Relaxed structures: ZrTi2NbSi8

A uniaxial stress strained ZrTi2NbSi8 along [100]. Positive strain is tensile. Indices refer to the conventional cell of the ordered crystal (Pm). The atoms and the rest of the lattice relaxed, so that the only stress is the imposed one.

ZrTi2NbSi8 (Pm), relaxed in PBE (VASP):
{"group": "Pm", "cell": {"a": 7.176, "b": 3.613, "c": 7.234, "beta": 104.39}, "sites": [["Nb", "1b", 0.554, 0.5, 0.2095], ["Si", "1a", 0.12, 0, 0.4935], ["Si", "1a", 0.272, 0, 0.1197], ["Si", "1a", 0.6285, 0, 0.4974], ["Si", "1a", 0.7875, 0, 0.118], ["Si", "1b", 0.2099, 0.5, 0.8913], ["Si", "1b", 0.3707, 0.5, 0.4917], ["Si", "1b", 0.7352, 0.5, 0.889], ["Si", "1b", 0.877, 0.5, 0.5018], ["Ti", "1a", 0.9466, 0, 0.786], ["Ti", "1b", 0.0514, 0.5, 0.21], ["Zr", "1a", 0.4473, 0, 0.792]]}

ZrTi2NbSi8 (Pm), -2% uniaxial strain along [100], relaxed in r2SCAN (VASP):
{"group": "Pm", "cell": {"a": 6.995, "b": 3.618, "c": 7.272, "beta": 103.92}, "sites": [["Nb", "1b", 0.5539, 0.5, 0.2098], ["Si", "1a", 0.1198, 0, 0.4924], ["Si", "1a", 0.2704, 0, 0.1162], ["Si", "1a", 0.6277, 0, 0.4949], ["Si", "1a", 0.7875, 0, 0.1151], ["Si", "1b", 0.2103, 0.5, 0.8959], ["Si", "1b", 0.371, 0.5, 0.4929], ["Si", "1b", 0.7373, 0.5, 0.8943], ["Si", "1b", 0.877, 0.5, 0.5021], ["Ti", "1a", 0.9459, 0, 0.7838], ["Ti", "1b", 0.0522, 0.5, 0.2119], ["Zr", "1a", 0.4471, 0, 0.7906]]}

ZrTi2NbSi8 (Pm), -2% uniaxial strain along [100], relaxed in PBE (VASP):
{"group": "Pm", "cell": {"a": 7.032, "b": 3.632, "c": 7.272, "beta": 104.0}, "sites": [["Nb", "1b", 0.5539, 0.5, 0.2096], ["Si", "1a", 0.1198, 0, 0.4924], ["Si", "1a", 0.2709, 0, 0.118], ["Si", "1a", 0.6279, 0, 0.4955], ["Si", "1a", 0.7878, 0, 0.1166], ["Si", "1b", 0.2096, 0.5, 0.8932], ["Si", "1b", 0.3712, 0.5, 0.4934], ["Si", "1b", 0.7365, 0.5, 0.8913], ["Si", "1b", 0.8771, 0.5, 0.5026], ["Ti", "1a", 0.946, 0, 0.7843], ["Ti", "1b", 0.0521, 0.5, 0.2118], ["Zr", "1a", 0.4472, 0, 0.7913]]}

ZrTi2NbSi8 (Pm), -1% uniaxial strain along [100], relaxed in r2SCAN (VASP):
{"group": "Pm", "cell": {"a": 7.066, "b": 3.608, "c": 7.256, "beta": 104.11}, "sites": [["Nb", "1b", 0.554, 0.5, 0.2099], ["Si", "1a", 0.1199, 0, 0.493], ["Si", "1a", 0.2708, 0, 0.117], ["Si", "1a", 0.628, 0, 0.4958], ["Si", "1a", 0.7873, 0, 0.1157], ["Si", "1b", 0.2104, 0.5, 0.8951], ["Si", "1b", 0.3708, 0.5, 0.4921], ["Si", "1b", 0.7368, 0.5, 0.8934], ["Si", "1b", 0.8769, 0.5, 0.5016], ["Ti", "1a", 0.9461, 0, 0.7844], ["Ti", "1b", 0.0519, 0.5, 0.2111], ["Zr", "1a", 0.4471, 0, 0.7909]]}

ZrTi2NbSi8 (Pm), -1% uniaxial strain along [100], relaxed in PBE (VASP):
{"group": "Pm", "cell": {"a": 7.104, "b": 3.622, "c": 7.253, "beta": 104.19}, "sites": [["Nb", "1b", 0.5539, 0.5, 0.2096], ["Si", "1a", 0.1199, 0, 0.493], ["Si", "1a", 0.2714, 0, 0.1189], ["Si", "1a", 0.6282, 0, 0.4964], ["Si", "1a", 0.7877, 0, 0.1173], ["Si", "1b", 0.2097, 0.5, 0.8923], ["Si", "1b", 0.3709, 0.5, 0.4925], ["Si", "1b", 0.7358, 0.5, 0.8902], ["Si", "1b", 0.8771, 0.5, 0.5022], ["Ti", "1a", 0.9463, 0, 0.7852], ["Ti", "1b", 0.0518, 0.5, 0.2109], ["Zr", "1a", 0.4472, 0, 0.7916]]}

ZrTi2NbSi8 (Pm), +1% uniaxial strain along [100], relaxed in r2SCAN (VASP):
{"group": "Pm", "cell": {"a": 7.209, "b": 3.59, "c": 7.221, "beta": 104.49}, "sites": [["Nb", "1b", 0.5541, 0.5, 0.2099], ["Si", "1a", 0.12, 0, 0.4939], ["Si", "1a", 0.2718, 0, 0.1186], ["Si", "1a", 0.6285, 0, 0.4975], ["Si", "1a", 0.787, 0, 0.117], ["Si", "1b", 0.2106, 0.5, 0.8932], ["Si", "1b", 0.3703, 0.5, 0.4906], ["Si", "1b", 0.7356, 0.5, 0.8913], ["Si", "1b", 0.8769, 0.5, 0.5008], ["Ti", "1a", 0.9466, 0, 0.7858], ["Ti", "1b", 0.0514, 0.5, 0.2097], ["Zr", "1a", 0.4472, 0, 0.7916]]}

ZrTi2NbSi8 (Pm), +1% uniaxial strain along [100], relaxed in PBE (VASP):
{"group": "Pm", "cell": {"a": 7.216, "b": 3.603, "c": 7.247, "beta": 104.58}, "sites": [["Nb", "1b", 0.2095, 0.5, 0.5541], ["Si", "1a", 0.1186, 0, 0.7873], ["Si", "1a", 0.1206, 0, 0.2725], ["Si", "1a", 0.494, 0, 0.12], ["Si", "1a", 0.4984, 0, 0.6287], ["Si", "1b", 0.4908, 0.5, 0.3704], ["Si", "1b", 0.5014, 0.5, 0.877], ["Si", "1b", 0.8878, 0.5, 0.7346], ["Si", "1b", 0.8903, 0.5, 0.21], ["Ti", "1a", 0.7869, 0, 0.9469], ["Ti", "1b", 0.2092, 0.5, 0.0511], ["Zr", "1a", 0.7925, 0, 0.4473]]}

ZrTi2NbSi8 (Pm), +2% uniaxial strain along [100], relaxed in r2SCAN (VASP):
{"group": "Pm", "cell": {"a": 7.204, "b": 3.581, "c": 7.28, "beta": 104.68}, "sites": [["Nb", "1b", 0.2099, 0.5, 0.5541], ["Si", "1a", 0.1176, 0, 0.7869], ["Si", "1a", 0.1193, 0, 0.2723], ["Si", "1a", 0.4944, 0, 0.1201], ["Si", "1a", 0.4984, 0, 0.6287], ["Si", "1b", 0.4898, 0.5, 0.3702], ["Si", "1b", 0.5005, 0.5, 0.8769], ["Si", "1b", 0.8901, 0.5, 0.7351], ["Si", "1b", 0.8923, 0.5, 0.2106], ["Ti", "1a", 0.7866, 0, 0.9469], ["Ti", "1b", 0.209, 0.5, 0.0511], ["Zr", "1a", 0.7921, 0, 0.4472]]}

ZrTi2NbSi8 (Pm), +2% uniaxial strain along [100], relaxed in PBE (VASP):
{"group": "Pm", "cell": {"a": 7.2, "b": 3.594, "c": 7.319, "beta": 104.77}, "sites": [["Nb", "1b", 0.2095, 0.5, 0.5543], ["Si", "1a", 0.1191, 0, 0.7871], ["Si", "1a", 0.1215, 0, 0.273], ["Si", "1a", 0.4945, 0, 0.12], ["Si", "1a", 0.4993, 0, 0.629], ["Si", "1b", 0.4899, 0.5, 0.3702], ["Si", "1b", 0.501, 0.5, 0.877], ["Si", "1b", 0.8866, 0.5, 0.734], ["Si", "1b", 0.8894, 0.5, 0.2101], ["Ti", "1a", 0.7878, 0, 0.9473], ["Ti", "1b", 0.2084, 0.5, 0.0507], ["Zr", "1a", 0.7929, 0, 0.4473]]}

ZrTi2NbSi8 (Pm), +2% uniaxial strain along [100], other dimensions held, relaxed in r2SCAN (VASP):
{"group": "Pm", "cell": {"a": 7.247, "b": 3.599, "c": 7.28, "beta": 104.57}, "sites": [["Nb", "1b", 0.2104, 0.5, 0.5543], ["Si", "1a", 0.117, 0, 0.7867], ["Si", "1a", 0.1186, 0, 0.2722], ["Si", "1a", 0.4942, 0, 0.12], ["Si", "1a", 0.4978, 0, 0.6285], ["Si", "1b", 0.4901, 0.5, 0.3703], ["Si", "1b", 0.5005, 0.5, 0.8768], ["Si", "1b", 0.8913, 0.5, 0.7353], ["Si", "1b", 0.8934, 0.5, 0.2109], ["Ti", "1a", 0.7856, 0, 0.9465], ["Ti", "1b", 0.2097, 0.5, 0.0514], ["Zr", "1a", 0.7914, 0, 0.4471]]}

ZrTi2NbSi8 (Pm), +2% uniaxial strain along [100], other dimensions held, relaxed in PBE (VASP):
{"group": "Pm", "cell": {"a": 7.243, "b": 3.613, "c": 7.319, "beta": 104.66}, "sites": [["Nb", "1b", 0.21, 0.5, 0.5543], ["Si", "1a", 0.1186, 0, 0.7869], ["Si", "1a", 0.1207, 0, 0.2729], ["Si", "1a", 0.4943, 0, 0.12], ["Si", "1a", 0.4986, 0, 0.6288], ["Si", "1b", 0.4903, 0.5, 0.3704], ["Si", "1b", 0.501, 0.5, 0.8769], ["Si", "1b", 0.8878, 0.5, 0.7343], ["Si", "1b", 0.8904, 0.5, 0.2103], ["Ti", "1a", 0.7868, 0, 0.9469], ["Ti", "1b", 0.2091, 0.5, 0.051], ["Zr", "1a", 0.7923, 0, 0.4472]]}
